Relaxed structures: Be2HgZnSe4

Shear strain was applied to Be2HgZnSe4 between [100] and [010]. The strain is the decrease of the right angle between them, in hundredths of a radian. Indices refer to the conventional cell of the ordered crystal (Cm). On the hexagonal axes of the simpler crystal in which Zn and Hg aren't told apart, [010] is of the type <11-20>. Only the atoms relaxed in the strained cells.

Be2HgZnSe4 (Cm), +1.8% shear strain between [100] and [010], relaxed in r2SCAN:
8
Lattice="6.5577 -1.8867 0.0017 6.5927 2.0049 0.0017 -1.1457 -0.0103 6.6877" pbc="T T T"
Zn 6.598 1.995 0.003
Se 2.426 0.031 0.42
Be 9.549 0.093 1.628
Se 11.721 0.1 1.928
Hg 6.123 0.034 3.38
Se 8.67 0.09 3.814
Be 2.466 0.031 5.058
Se 4.631 0.041 5.519

Be2HgZnSe4 (Cm), +1.8% shear strain between [100] and [010], relaxed in PBEsol:
8
Lattice="6.5077 -1.8751 0.0002 6.5425 1.9926 0.0002 -1.1385 -0.0103 6.6394" pbc="T T T"
Se 2.418 0.03 0.418
Be 9.468 0.09 1.616
Se 11.634 0.102 1.91
Hg 6.07 0.038 3.355
Se 8.606 0.087 3.784
Be 2.435 0.029 5.019
Se 4.592 0.041 5.479
Zn 5.419 1.972 6.639

Be2HgZnSe4 (Cm), +3.6% shear strain between [100] and [010], relaxed in r2SCAN:
8
Lattice="6.5401 -1.8276 0.0017 6.6103 2.064 0.0017 -1.1457 -0.0206 6.6877" pbc="T T T"
Zn 6.615 2.045 0.003
Se 2.426 0.063 0.419
Be 9.549 0.185 1.628
Se 11.722 0.201 1.928
Hg 6.123 0.068 3.381
Se 8.669 0.179 3.813
Be 2.466 0.061 5.058
Se 4.631 0.082 5.519

Be2HgZnSe4 (Cm), +3.6% shear strain between [100] and [010], relaxed in PBEsol:
8
Lattice="6.4903 -1.8164 0.0002 6.5599 2.0513 0.0002 -1.1385 -0.0205 6.6394" pbc="T T T"
Zn 6.576 2.032 0
Se 2.418 0.06 0.417
Be 9.468 0.18 1.615
Se 11.634 0.205 1.911
Hg 6.069 0.075 3.357
Se 8.606 0.175 3.783
Be 2.435 0.058 5.017
Se 4.592 0.081 5.48

Be2HgZnSe4 (Cm), +5.4% shear strain between [100] and [010], relaxed in r2SCAN:
8
Lattice="6.5226 -1.7685 0.0017 6.6278 2.1231 0.0017 -1.1457 -0.0309 6.6877" pbc="T T T"
Zn 6.633 2.094 0.004
Se 2.426 0.094 0.418
Be 9.55 0.278 1.627
Se 11.723 0.301 1.929
Hg 6.122 0.102 3.383
Se 8.668 0.268 3.811
Be 2.465 0.092 5.056
Se 4.63 0.122 5.52

Be2HgZnSe4 (Cm), +5.4% shear strain between [100] and [010], relaxed in PBEsol:
8
Lattice="6.4729 -1.7576 0.0002 6.5773 2.11 0.0002 -1.1385 -0.0307 6.6394" pbc="T T T"
Zn 6.593 2.08 0.001
Se 2.419 0.091 0.416
Be 9.469 0.271 1.615
Se 11.635 0.306 1.913
Hg 6.069 0.111 3.359
Se 8.605 0.263 3.781
Be 2.435 0.087 5.016
Se 4.591 0.122 5.481
